Relaxed structures: SnGe4Se2Te3

Films of SnGe4Se2Te3 with (010) faces were cut to different thicknesses. Each has the bulk's composition, and bare surfaces. Indices refer to the conventional cell of the ordered crystal (Cm). On the hexagonal axes of the simpler crystal in which Ge and Se aren't told apart, (010) is of the type {11-20}. The in-plane lattice was held at the bulk's, and all atoms relaxed.

SnGe4Se2Te3 (Cm), relaxed in PBEsol (GPAW):
{"group": "Cm", "cell": {"a": 7.295, "b": 4.118, "c": 16.957, "beta": 97.61}, "sites": [["Ge", "2a", 0.0898, 0.5, 0.7835], ["Ge", "2a", 0.1911, 0, 0.6039], ["Ge", "2a", 0.3059, 0.5, 0.4246], ["Ge", "2a", 0.4973, 0.5, 0.9875], ["Se", "2a", 0.0388, 0.5, 0.5157], ["Se", "2a", 0.4316, 0.5, 0.6968], ["Sn", "2a", 0.4101, 0, 0.2057], ["Te", "2a", 0.1362, 0, 0.3244], ["Te", "2a", 0.224, 0.5, 0.0908], ["Te", "2a", 0.3222, 0, 0.8881]]}

The (010) surface of SnGe4Se2Te3 (Cm), 4.1 Å film, relaxed in PBEsol (GPAW):
20
Lattice="16.9499 -0.0036 0 -0.9677 7.232 0 0 0 15.059" pbc="T T F"
Te 1.338 1.688 6.37
Te 4.771 4.506 6.382
Te 14.243 5.865 6.382
Se 8.609 0.182 6.659
Se 11.354 3.02 6.683
Ge 9.615 5.032 6.732
Sn 2.643 6.652 6.741
Ge 13.326 0.722 6.794
Ge 6.84 2.222 6.832
Ge 16.343 3.699 6.97
Ge 16.827 0.083 8.089
Ge 6.356 5.838 8.227
Ge 10.099 1.416 8.327
Sn 3.127 3.036 8.317
Ge 12.843 4.338 8.265
Se 8.125 3.798 8.4
Se 10.871 6.636 8.376
Te 5.255 0.89 8.677
Te 14.727 2.249 8.677
Te 0.855 5.304 8.689

The (010) surface of SnGe4Se2Te3 (Cm), 6.2 Å film, relaxed in PBEsol (GPAW):
30
Lattice="16.9499 -0.0036 0 -0.9677 7.232 0 0 0 17.1179" pbc="T T F"
Sn 2.816 6.554 6.368
Te 1.221 1.693 6.487
Te 4.712 4.542 6.458
Te 14.234 6.053 6.533
Se 8.571 0.276 6.713
Ge 6.999 2.03 6.652
Se 11.341 3.214 6.681
Ge 9.639 4.826 6.738
Ge 13.328 0.552 6.77
Ge -0.436 3.636 6.764
Ge 16.755 0.215 8.559
Te 5.188 0.851 8.559
Ge 10.007 1.566 8.559
Te 14.726 2.329 8.559
Sn 3.058 3.1 8.559
Se 8.04 3.612 8.559
Ge 12.766 4.502 8.559
Te 0.991 5.404 8.559
Ge 6.18 5.921 8.559
Se 10.79 6.516 8.559
Ge 13.328 0.552 10.348
Se 8.571 0.276 10.405
Se 11.341 3.214 10.436
Ge -0.436 3.636 10.353
Ge 9.639 4.826 10.38
Ge 6.999 2.03 10.466
Te 1.221 1.693 10.631
Te 14.234 6.053 10.585
Te 4.712 4.542 10.66
Sn 2.816 6.554 10.75

The (010) surface of SnGe4Se2Te3 (Cm), 8.2 Å film, relaxed in PBEsol (GPAW):
40
Lattice="16.9499 -0.0036 0 -0.9677 7.232 0 0 0 19.1769" pbc="T T F"
Te 1.257 1.61 6.248
Te 4.814 4.563 6.266
Te 14.218 5.909 6.39
Se 8.613 0.248 6.632
Sn 2.674 6.586 6.595
Se 11.315 3.067 6.65
Ge 13.326 0.691 6.813
Ge 6.93 2.203 6.825
Ge 16.389 3.638 6.78
Ge 9.635 4.996 6.856
Ge 16.828 0.067 8.128
Sn 3.108 3.021 8.145
Ge 6.321 5.883 8.209
Ge 12.823 4.357 8.281
Ge 10.071 1.476 8.352
Se 8.087 3.768 8.543
Se 10.888 6.665 8.505
Te 5.222 0.866 8.594
Te 14.785 2.319 8.604
Te 0.865 5.241 8.572
Se 8.571 0.152 10.634
Te 1.349 1.625 10.605
Te 4.738 4.482 10.582
Te 14.301 5.935 10.573
Se 11.372 3.049 10.672
Ge 9.587 5.092 10.825
Ge 13.307 0.741 10.896
Ge 6.804 2.267 10.968
Ge 16.345 3.683 11.049
Sn 2.624 6.637 11.032
Ge 10.118 1.38 12.321
Ge 16.872 0.022 12.397
Ge 12.842 4.307 12.364
Ge 6.446 5.819 12.351
Se 8.129 3.864 12.545
Se 10.831 6.683 12.527
Sn 3.157 2.97 12.582
Te 14.702 2.293 12.787
Te 5.298 0.947 12.911
Te 0.774 5.226 12.929
